Relaxed structures: LaRu2AlO6

In LaRu2AlO6, one La atom in 4 was replaced by Y, Ba or Hf. All runs used one cell of 40 atoms, in which the atoms and the lattice relaxed.

LaRu2AlO6 (Pmn21), relaxed in PBEsol:
{"group": "Pmn2_1", "cell": {"a": 7.539, "b": 5.554, "c": 5.146}, "sites": [["Al", "2a", 0, 0.8118, 0.045], ["La", "2a", 0, 0.32, 0.4883], ["O", "2a", 0, 0.1445, 0.8937], ["O", "2a", 0, 0.7075, 0.6971], ["O", "4b", 0.1678, 0.002, 0.2658], ["O", "4b", 0.1755, 0.5714, 0.1667], ["Ru", "4b", 0.2478, 0.2455, 0.0055]]}

LaRu2AlO6 (Pmn21), relaxed in HSE06:
{"group": "Pmn2_1", "cell": {"a": 7.726, "b": 5.458, "c": 5.172}, "sites": [["Al", "2a", 0, 0.8013, 0.0365], ["La", "2a", 0, 0.3212, 0.4976], ["O", "2a", 0, 0.1325, 0.896], ["O", "2a", 0, 0.7072, 0.6888], ["O", "4b", 0.1705, 0.0098, 0.2719], ["O", "4b", 0.1731, 0.5722, 0.1614], ["Ru", "4b", 0.2459, 0.2364, 0.0072]]}

Y substituting for La in LaRu2AlO6 (Pmn21), 1 in 4, relaxed in PBEsol:
40
Lattice="0 -5.524 5.12 0 5.5218 5.1177 -7.5362 -0.0011 5.1188" pbc="T T T"
O -1.29 0.043 3.738
O -3.768 1.706 4.156
O -1.323 -2.345 4.28
O -1.356 3.162 4.301
Al -0.009 4.485 4.897
Ru -1.873 1.36 5.101
La -3.768 -1.777 5.179
O -0.001 -4.74 5.66
O -5.017 -0.009 6.357
O -2.52 -0.009 6.357
O -7.531 -1.609 6.681
O -0.005 -1.609 6.681
O -5.086 -3.22 6.844
O -2.45 -3.22 6.844
O -5.052 2.414 6.779
O -2.484 2.414 6.779
Al -3.768 -4.464 7.478
Al -3.768 1.032 7.452
Ru -1.907 4.193 7.634
Ru -5.618 -1.38 7.674
Ru -1.918 -1.38 7.674
La -7.535 1.785 7.731
La -0.001 1.785 7.731
O -3.768 4.805 8.232
O -3.768 -0.854 8.347
O -6.293 0.014 8.842
O -1.243 0.014 8.842
O -3.768 1.619 9.208
O -6.181 -2.362 9.421
O -6.214 3.177 9.397
Al -7.528 -1.039 10.017
Ru -5.663 -4.164 10.221
Ru -5.665 1.333 10.188
Ru -1.871 1.333 10.188
Y -3.768 -1.808 10.335
O -7.535 0.782 10.778
O -5.017 -0.123 11.306
O -2.519 -0.123 11.306
Ru -5.629 -1.331 12.754
O -6.247 0.04 13.976

Y substituting for La in LaRu2AlO6 (Pmn21), 1 in 4, relaxed in r2SCAN:
40
Lattice="0 -5.4335 5.1033 0 5.5682 5.2486 -7.6629 0.0674 5.176" pbc="T T T"
Ru -1.93 -1.239 2.535
O -1.319 0.117 3.812
O -1.377 -2.263 4.311
O -3.831 1.805 4.352
O -1.284 3.181 4.365
Al -0.011 4.537 5.016
La -3.831 -1.692 5.176
Ru -1.875 1.423 5.191
O -0.015 -4.657 5.636
O -5.083 0.066 6.421
O -2.58 0.066 6.421
O -7.646 -1.498 6.744
O -0.017 -1.498 6.744
O -5.163 -3.186 6.918
O -2.5 -3.186 6.918
O -5.139 2.487 6.907
O -2.524 2.487 6.907
Al -3.831 1.147 7.554
Al -3.831 -4.134 7.742
Ru -5.703 -1.267 7.767
Ru -1.96 -1.267 7.767
La -7.64 1.86 7.786
La -0.023 1.86 7.786
O -3.831 5.039 8.314
O -3.831 -0.734 8.436
O -6.408 0.152 8.913
O -1.255 0.152 8.913
O -3.831 1.738 9.322
O -6.378 -2.253 9.468
O -6.286 3.306 9.56
Al -7.652 -0.896 10.12
Ru -5.788 -4.011 10.295
Ru -5.748 1.43 10.303
Ru -1.915 1.43 10.303
Y -3.831 -1.649 10.469
O -7.647 0.911 10.885
O -5.246 -0.153 11.269
O -2.417 -0.153 11.269
Ru -5.733 -1.105 12.886
O -6.344 0.252 14.164

Y substituting for La in LaRu2AlO6 (Pmn21), 1 in 4, relaxed in HSE06:
40
Lattice="0 -5.42 5.163 0 5.4244 5.1676 -7.7302 0.0022 5.1653" pbc="T T T"
Ru -1.952 -1.238 2.543
La -0.002 1.734 2.553
O -1.392 0.112 3.761
O -3.865 1.711 4.298
O -1.305 3.095 4.348
O -1.37 -2.285 4.362
Al -0.009 4.317 5.037
Ru -1.897 1.32 5.132
La -3.865 -1.713 5.169
O 0 -4.718 5.663
O 0 0.705 5.666
O -5.125 -0.036 6.37
O -2.605 -0.036 6.37
O -7.725 -1.567 6.82
O -0.005 -1.567 6.82
O -5.212 -3.204 6.935
O -2.519 -3.204 6.935
O -5.188 2.367 6.862
O -2.543 2.367 6.862
Al -3.865 1.031 7.513
Al -3.865 -4.207 7.711
Ru -5.763 -1.305 7.766
Ru -1.967 -1.305 7.766
O -3.865 4.83 8.235
O -3.865 -0.82 8.418
O -6.401 0.079 8.897
O -1.329 0.079 8.897
O -3.865 1.595 9.305
O -6.426 -2.325 9.511
O -6.361 3.139 9.53
Al -7.721 -1.103 10.2
Ru -5.827 1.268 10.244
Ru -1.903 1.268 10.244
Ru -5.833 -4.1 10.295
Y -3.865 -1.731 10.451
O -5.232 -0.234 11.288
O -2.498 -0.234 11.288
Ru -5.778 -1.234 12.874
La -7.728 1.738 12.883
O -6.338 0.116 14.091

Ba substituting for La in LaRu2AlO6 (Pmn21), 1 in 4, relaxed in PBEsol:
40
Lattice="0 -5.5467 5.177 0 5.5711 5.2032 -7.5368 0.0122 5.1901" pbc="T T T"
O -0.015 -1.623 1.556
O -1.245 -0.009 3.836
O -3.768 1.543 4.178
O -1.334 -2.401 4.311
O -1.282 3.158 4.263
Al -0.008 4.507 4.955
Ru -1.852 1.38 5.145
La -3.768 -1.739 5.251
O -0.007 -4.727 5.722
O -5.065 0.009 6.363
O -2.472 0.009 6.363
O -5.096 -3.101 6.895
O -2.441 -3.101 6.895
O -5.133 2.366 6.961
O -2.404 2.366 6.961
Al -3.768 1.094 7.541
Al -3.768 -4.471 7.57
Ru -5.651 -1.327 7.734
Ru -1.886 -1.327 7.734
La -7.513 1.758 7.841
La -0.024 1.758 7.841
Ru -1.896 4.197 7.785
O -3.768 -0.757 8.185
O -3.768 4.692 8.335
O -6.244 0.021 9.039
O -1.293 0.021 9.039
O -6.255 -2.389 9.441
O -3.768 1.636 9.387
O -6.203 3.17 9.514
Al -7.529 -1.039 10.132
Ru -5.685 -4.167 10.322
Ba -3.768 -1.66 10.408
Ru -5.66 1.395 10.39
Ru -1.877 1.395 10.39
O -7.53 0.844 10.925
O -5.077 0.104 11.73
O -2.46 0.104 11.73
O -7.521 -1.599 11.936
Ru -5.641 -1.35 12.962
O -6.292 0.015 14.217

Ba substituting for La in LaRu2AlO6 (Pmn21), 1 in 4, relaxed in HSE06:
40
Lattice="0 -5.4027 5.1724 0 5.4789 5.2548 -7.8032 0.0381 5.2136" pbc="T T T"
O -0.032 -1.589 1.593
O -1.261 0.063 3.769
O -1.328 -2.307 4.332
O -3.902 1.488 4.253
O -1.34 3.109 4.323
Al -0.013 4.405 5.016
Ru -1.927 -4.095 5.223
Ru -1.884 1.305 5.15
La -3.902 -1.61 5.275
O -0.02 -4.649 5.706
O -5.447 -0.125 6.27
O -2.356 -0.125 6.27
O -5.25 -3.016 6.965
O -2.553 -3.016 6.965
O -5.285 2.31 7.086
O -2.519 2.31 7.086
Al -3.902 -4.305 7.644
Ru -5.857 -1.212 7.734
Ru -1.946 -1.212 7.734
Ru -1.994 4.185 7.811
Al -3.902 1.342 7.851
La -7.748 1.768 7.852
La -0.055 1.768 7.852
O -3.902 -0.495 8.098
O -3.902 4.688 8.391
O -6.451 0.103 9.054
O -1.352 0.103 9.054
O -6.463 -2.294 9.495
O -3.902 1.697 9.623
O -6.475 3.172 9.587
Al -7.79 -0.997 10.189
Ru -5.919 -4.098 10.323
Ba -3.902 -1.59 10.302
Ru -5.877 1.384 10.477
O -7.784 0.83 10.961
O -5.277 0.09 11.738
O -2.526 0.09 11.738
O -7.771 -1.513 12.02
Ru -5.809 -1.218 12.983
O -6.542 0.139 14.196

Hf substituting for La in LaRu2AlO6 (Pmn21), 1 in 4, relaxed in PBEsol:
40
Lattice="0 -5.4599 5.059 0 5.5729 5.1805 -7.5422 0.0565 5.1197" pbc="T T T"
Ru -1.893 -1.223 2.521
O -3.771 -0.466 3.032
O -1.269 0.087 3.81
O -1.404 -2.263 4.294
O -1.227 3.148 4.277
O -3.771 1.896 4.382
Al -0.033 4.548 4.965
La -3.771 -1.697 5.136
Ru -1.815 1.432 5.133
O -0.052 -4.677 5.608
O -4.987 0.101 6.42
O -2.556 0.101 6.42
O -7.522 -1.511 6.701
O -0.02 -1.511 6.701
O -5.025 2.584 6.73
O -2.518 2.584 6.73
O -5.103 -3.228 6.831
O -2.439 -3.228 6.831
Al -3.771 1.249 7.375
Al -3.771 -4.105 7.716
Ru -5.613 -1.324 7.686
Ru -1.929 -1.324 7.686
La -7.481 1.861 7.728
La -0.061 1.861 7.728
O -3.771 -1.013 8.502
O -6.301 0.113 8.787
O -1.241 0.113 8.787
O -3.771 1.671 9.161
O -6.315 -2.312 9.336
O -6.138 3.31 9.474
Al -7.51 -0.912 10.024
Ru -5.728 -4.028 10.192
Ru -5.626 1.411 10.154
Ru -1.916 1.411 10.154
Hf -3.771 -1.669 10.434
O -7.49 0.896 10.789
O -5.168 -0.309 11.008
O -2.374 -0.309 11.008
Ru -5.649 -1.11 12.76
O -6.273 0.2 14.049

Hf substituting for La in LaRu2AlO6 (Pmn21), 1 in 4, relaxed in r2SCAN:
40
Lattice="0 -5.4692 5.0997 0 5.565 5.2034 -7.6413 0.0479 5.1516" pbc="T T T"
Ru -1.917 -1.214 2.534
O -3.821 -0.455 3.051
O -1.297 0.092 3.834
O -1.407 -2.265 4.323
O -1.227 3.138 4.305
O -3.821 1.884 4.41
Al -0.019 4.527 4.99
La -3.821 -1.711 5.161
Ru -1.841 1.418 5.163
O -0.044 -4.704 5.648
O -5.043 0.1 6.474
O -2.598 0.1 6.474
O -7.622 -1.528 6.732
O -0.019 -1.528 6.732
O -5.076 2.585 6.758
O -2.566 2.585 6.758
O -5.152 -3.254 6.898
O -2.49 -3.254 6.898
Al -3.821 1.272 7.399
Ru -5.686 -1.326 7.748
Ru -1.955 -1.326 7.748
Al -3.821 -4.106 7.786
La -7.589 1.843 7.754
La -0.053 1.843 7.754
O -3.821 -1.058 8.571
O -6.401 0.091 8.854
O -1.241 0.091 8.854
O -3.821 1.661 9.184
O -6.414 -2.331 9.404
O -6.235 3.3 9.526
Al -7.623 -0.943 10.09
Ru -5.713 1.382 10.214
Ru -1.928 1.382 10.214
Ru -5.801 -4.051 10.263
Hf -3.821 -1.675 10.494
O -7.597 0.861 10.851
O -5.219 -0.327 11.083
O -2.422 -0.327 11.083
Ru -5.725 -1.118 12.837
O -6.344 0.187 14.137

Hf substituting for La in LaRu2AlO6 (Pmn21), 1 in 4, relaxed in HSE06:
40
Lattice="0 -5.4495 5.1419 0 5.4517 5.1459 -7.6834 0.0011 5.1439" pbc="T T T"
Ru -1.927 -1.224 2.541
La 0 1.759 2.561
O -3.842 -0.509 3.062
O -1.336 0.059 3.827
O -1.399 -2.3 4.335
O -1.241 3.07 4.295
O -3.842 1.799 4.385
Al -0.009 4.39 4.983
Ru -1.854 1.346 5.126
La -3.842 -1.721 5.165
O -0.029 -4.714 5.674
O -5.07 0.027 6.429
O -2.613 0.027 6.429
O -5.1 2.501 6.707
O -2.584 2.501 6.707
O -7.666 -1.571 6.77
O -0.017 -1.571 6.77
O -5.182 -3.285 6.916
O -2.502 -3.285 6.916
Al -3.842 1.19 7.354
La 0 1.76 7.705
Al -3.842 -4.145 7.787
Ru -5.732 -1.348 7.76
Ru -1.952 -1.348 7.76
O -3.842 -1.134 8.561
O -6.406 0.038 8.857
O -1.277 0.038 8.857
O -3.842 1.573 9.15
O -6.443 -2.379 9.437
O -6.285 3.151 9.481
Al -7.674 -1.06 10.124
Ru -5.768 1.271 10.165
Ru -1.916 1.271 10.165
Ru -5.83 -4.103 10.268
Hf -3.842 -1.726 10.484
O -7.655 0.737 10.82
O -5.224 -0.382 11.103
O -2.46 -0.382 11.103
Ru -5.756 -1.221 12.829
O -6.348 0.062 14.115
